Relaxed structures: K2Hg2AsSb

In K2Hg2AsSb, every As atom was replaced by P or Bi. Each began in the structure of K2Hg2AsSb, and the atoms and the lattice relaxed within its symmetry.

K2Hg2PSb (P-6m2), held on the lattice of K2Hg2AsSb, relaxed in PBEsol (VASP):
{"group": "P-6m2", "cell": {"a": 4.684, "c": 10.057}, "sites": [["Hg", "1b", 0, 0, 0.5], ["Hg", "1c", "1/3", "2/3", 0], ["K", "2i", "2/3", "1/3", 0.234], ["P", "1a", 0, 0, 0], ["Sb", "1d", "1/3", "2/3", 0.5]]}
